Relaxed structures: GaSe

In a sheet of GaSe, one Se atom in 18 was replaced by S, Cl or As. All runs used one cell of 36 atoms, in which the atoms and the in-plane lattice relaxed.

S substituting for Se in a sheet of GaSe, 1 in 18, relaxed in r2SCAN (VASP):
36
Lattice="-5.6387 -9.7666 0 11.2775 0 0 0 0 17.8129" pbc="T T F"
Se -1.878 -7.594 6.534
Se 1.88 -7.596 6.541
Se 5.637 -7.594 6.534
Se -0.001 -4.343 6.534
Se 3.76 -4.343 6.534
Se 7.518 -4.341 6.527
Se 1.88 -1.085 6.503
Se 5.641 -1.085 6.534
Se 9.395 -1.085 6.534
Ga -0.001 -6.511 7.7
Ga 3.76 -6.511 7.7
Ga 7.518 -6.509 7.692
Ga 5.641 -3.257 7.692
Ga 9.396 -3.257 7.692
Ga 1.88 -3.247 7.681
Ga 0.008 -0.004 7.681
Ga 3.751 -0.004 7.681
Ga 7.518 -0.001 7.7
Ga -3.759 -6.509 10.131
Ga 0 -6.511 10.14
Ga 3.759 -6.511 10.14
Ga -1.881 -3.256 10.131
Ga 5.64 -3.256 10.131
Ga 1.88 -3.211 10.121
Ga 0.039 -0.022 10.121
Ga 3.72 -0.022 10.121
Ga 7.518 0 10.14
S 1.88 -1.085 11.133
Se -1.89 -7.613 11.287
Se 1.88 -7.596 11.301
Se 5.649 -7.613 11.287
Se 0.01 -4.323 11.287
Se 3.749 -4.323 11.287
Se 7.518 -4.341 11.296
Se 5.619 -1.085 11.287
Se 9.418 -1.085 11.287

S substituting for Se in a sheet of GaSe, 1 in 18, relaxed in PBEsol (GPAW):
36
Lattice="-5.6196 -9.7334 0 11.2391 0 0 0 0 17.8129" pbc="T T F"
Se -1.872 -7.569 6.506
Se 1.873 -7.57 6.512
Se 5.618 -7.569 6.506
Se 0 -4.328 6.506
Se 3.747 -4.328 6.506
Se 7.493 -4.326 6.499
Se 1.873 -1.081 6.477
Se 5.622 -1.081 6.506
Se 9.364 -1.081 6.506
Ga -0.001 -6.489 7.698
Ga 3.747 -6.489 7.698
Ga 7.493 -6.486 7.69
Ga 1.873 -3.235 7.682
Ga 5.622 -3.246 7.69
Ga 9.364 -3.246 7.69
Ga 0.008 -0.005 7.682
Ga 3.738 -0.005 7.682
Ga 7.493 -0.001 7.698
Ga 0 -6.489 10.14
Ga 3.747 -6.489 10.14
Ga 7.493 -6.486 10.132
Ga 1.873 -3.204 10.124
Ga 5.622 -3.246 10.132
Ga 9.364 -3.246 10.132
Ga 0.035 -0.02 10.124
Ga 3.711 -0.02 10.124
Ga 7.493 0 10.14
S 1.873 -1.081 11.167
Se -1.883 -7.586 11.315
Se 1.873 -7.57 11.327
Se 5.629 -7.586 11.315
Se 0.009 -4.31 11.315
Se 3.737 -4.31 11.315
Se 7.493 -4.326 11.324
Se 5.601 -1.082 11.315
Se 9.384 -1.082 11.315

Cl substituting for Se in a sheet of GaSe, 1 in 18, relaxed in r2SCAN (VASP):
36
Lattice="-5.6712 -9.8227 0 11.3423 0 0 0 0 17.8129" pbc="T T F"
Se -1.892 -7.621 6.529
Se 1.89 -7.64 6.547
Se 5.673 -7.621 6.529
Se -0.017 -4.374 6.529
Se 3.797 -4.374 6.529
Se 5.686 -1.102 6.529
Se 9.437 -1.102 6.529
Se 7.562 -4.366 6.554
Se 1.89 -1.091 6.57
Ga -1.864 -9.808 7.656
Ga 1.89 -9.82 7.706
Ga 5.645 -9.808 7.656
Ga -3.781 -6.55 7.692
Ga 0.002 -6.55 7.706
Ga 3.778 -6.55 7.706
Ga -1.889 -3.273 7.692
Ga 1.89 -3.305 7.656
Ga 5.67 -3.273 7.692
Ga -1.76 -9.748 10.087
Ga 5.541 -9.748 10.087
Ga -3.781 -6.554 10.133
Ga -0.001 -6.548 10.15
Ga 3.782 -6.548 10.15
Ga 1.89 -3.424 10.087
Ga -1.886 -3.272 10.133
Ga 5.667 -3.272 10.133
Ga 7.562 -0.001 10.15
Cl 1.89 -1.091 11.085
Se -1.898 -7.647 11.308
Se 1.89 -7.64 11.295
Se 5.679 -7.647 11.308
Se 0.002 -4.355 11.308
Se 3.778 -4.355 11.308
Se 7.562 -4.366 11.282
Se 5.661 -1.095 11.308
Se 9.462 -1.095 11.308

Cl substituting for Se in a sheet of GaSe, 1 in 18, relaxed in PBEsol (GPAW):
36
Lattice="-5.6638 -9.81 0 11.3276 0 0 0 0 17.8129" pbc="T T F"
Se -1.886 -7.607 6.513
Se 1.888 -7.63 6.53
Se 5.662 -7.607 6.513
Se -0.019 -4.373 6.513
Se 3.794 -4.373 6.513
Se 7.552 -4.36 6.539
Se 1.888 -1.09 6.537
Se 5.684 -1.1 6.513
Se 9.419 -1.1 6.513
Ga -1.863 -9.796 7.637
Ga 5.639 -9.796 7.637
Ga 1.888 -3.299 7.637
Ga 1.888 -9.805 7.71
Ga -3.776 -6.543 7.699
Ga 0.004 -6.542 7.71
Ga 3.772 -6.542 7.71
Ga -1.885 -3.268 7.699
Ga 5.661 -3.268 7.699
Ga -1.733 -9.721 10.069
Ga 5.509 -9.721 10.069
Ga -3.776 -6.541 10.144
Ga 1.888 -3.448 10.069
Ga -1.887 -3.269 10.144
Ga 5.663 -3.269 10.144
Ga 1.888 -9.802 10.161
Ga 0.007 -6.544 10.161
Ga 3.769 -6.544 10.161
Cl 1.888 -1.09 11.004
Se -1.895 -7.636 11.336
Se 5.671 -7.636 11.336
Se 0.002 -4.351 11.336
Se 3.774 -4.351 11.336
Se 7.552 -4.36 11.316
Se 5.655 -1.093 11.336
Se 9.448 -1.093 11.336
Se 1.888 -7.63 11.35
